Relaxed structures: Cd5ZnS6

One point defect at a time was put into Cd5ZnS6: S vacancy (site 1 of 4); Cd vacancy (site 3 of 3). The perfect cell has 24 atoms. Its lattice was held, and the atoms relaxed.

Cd5ZnS6 (R3), relaxed in r2SCAN (VASP):
{"group": "R3", "cell": {"a": 7.108, "c": 20.045}, "sites": [["Cd", "3a", 0, 0, 0.5046], ["Cd", "3a", 0, 0, 0.83], ["Cd", "9b", 0.0013, 0.6598, 0.666], ["S", "3a", 0, 0, 0.0488], ["S", "3a", 0, 0, 0.3778], ["S", "3a", 0, 0, 0.7033], ["S", "9b", 0.0226, 0.6715, 0.8722], ["Zn", "3a", 0, 0, 0.167]]}

A neutral S vacancy (site 1 of 4) in Cd5ZnS6 (R3), 24-atom cell, relaxed in r2SCAN (VASP):
23
Lattice="-3.554 -6.1557 0 3.554 -6.1557 0 0 4.1038 13.3636" pbc="T T T"
S 0 -8.208 0.897
S 0 -4.104 0.877
S 0 0 0.905
Zn 0 0 3.29
Cd 0 -8.208 3.5
Cd 0 -4.104 3.464
S 1.381 -6.145 4.246
S -2.459 -4.279 4.246
S 1.077 -1.887 4.246
Cd 1.536 -6.134 6.855
Cd -2.526 -4.419 6.855
Cd 0.99 -1.758 6.855
S 0 -8.208 7.417
S 0 -4.104 7.589
Cd 0 0 9.488
Cd 0 -8.208 9.984
Zn 0 -4.104 9.966
S 1.194 -6.028 10.696
S -2.264 -4.176 10.696
S 1.069 -2.107 10.696
Cd 1.192 -6.14 13.295
Cd -2.36 -4.118 13.295
Cd 1.167 -2.053 13.295

A neutral S vacancy (site 1 of 4) in Cd5ZnS6 (R3), 24-atom cell, relaxed in PBEsol (VASP):
23
Lattice="-3.5237 -6.1033 0 3.5237 -6.1033 0 0 4.0688 13.265" pbc="T T T"
S 0 -8.138 0.892
S 0 -4.069 0.879
S 0 0 0.888
Zn 0 0 3.257
Cd 0 -4.069 3.448
Cd 0 -8.138 3.476
S 1.368 -6.095 4.221
S -2.439 -4.241 4.221
S 1.07 -1.871 4.221
Cd 1.535 -6.084 6.811
Cd -2.512 -4.391 6.811
Cd 0.977 -1.732 6.811
S 0 -8.138 7.362
S 0 -4.069 7.526
Cd 0 0 9.412
Cd 0 -8.138 9.907
Zn 0 -4.069 9.884
S 1.189 -5.98 10.615
S -2.25 -4.143 10.615
S 1.061 -2.084 10.615
Cd 1.186 -6.086 13.193
Cd -2.34 -4.087 13.193
Cd 1.154 -2.033 13.193

A neutral Cd vacancy (site 3 of 3) in Cd5ZnS6 (R3), 24-atom cell, spin-polarized, relaxed in r2SCAN (VASP):
23
Lattice="-3.554 -6.1557 0 3.554 -6.1557 0 0 4.1038 13.3636" pbc="T T T"
Cd 1.165 -6.102 0.039
Cd -2.313 -4.114 0.039
Cd 1.148 -2.095 0.039
S 0 -8.208 0.825
S 0 0 0.935
S 0 -4.104 0.976
Zn 0 0 3.295
Cd 0 -8.208 3.36
S 1.361 -6.187 4.096
S -2.485 -4.241 4.096
S 1.123 -1.883 4.096
Cd 1.191 -6.1 6.611
Cd -2.324 -4.137 6.611
Cd 1.134 -2.074 6.611
S 0 -8.208 7.433
S 0 0 7.537
S 0 -4.104 7.668
Cd 0 -8.208 9.987
Zn 0 -4.104 10.049
Cd 0 0 10.078
S 1.103 -6.045 10.824
S -2.233 -4.089 10.824
S 1.13 -2.178 10.824

A neutral Cd vacancy (site 3 of 3) in Cd5ZnS6 (R3), 24-atom cell, spin-polarized, relaxed in PBEsol (VASP) (doubtful):
23
Lattice="-3.5237 -6.1033 0 3.5237 -6.1033 0 0 4.0688 13.265" pbc="T T T"
Cd 1.154 -6.05 0.053
Cd -2.293 -4.078 0.053
Cd 1.139 -2.079 0.053
S 0 -8.138 0.855
S 0 -4.069 0.998
S 0 0 0.952
Zn 0 0 3.339
Cd 0 -8.138 3.406
S 1.302 -6.063 4.03
S -2.378 -4.2 4.03
S 1.076 -1.944 4.03
Cd 1.183 -6.053 6.517
Cd -2.31 -4.101 6.517
Cd 1.127 -2.052 6.517
S 0 -8.138 7.378
S 0 0 7.472
S 0 -4.069 7.596
Cd 0 -8.138 9.908
Zn 0 -4.069 9.96
Cd 0 0 9.993
S 1.096 -5.996 10.754
S -2.217 -4.055 10.754
S 1.121 -2.156 10.754
